Relaxed structures: YP

The crystal structure of YP was changed from rocksalt to wurtzite or zinc blende. The composition was held, and the atoms and the lattice relaxed within each structure's symmetry.

YP (P63/mmc), relaxed in PBEsol (VASP):
{"group": "P6_3/mmc", "cell": {"a": 4.746, "c": 5.545}, "sites": [["P", "2c", "1/3", "2/3", 0.25], ["Y", "2d", "1/3", "2/3", 0.75]]}

YP (F-43m), relaxed in PBEsol (VASP):
{"group": "F-43m", "cell": {"a": 6.223}, "sites": [["P", "4d", 0.25, 0.25, 0.75], ["Y", "4a", 0, 0, 0]]}
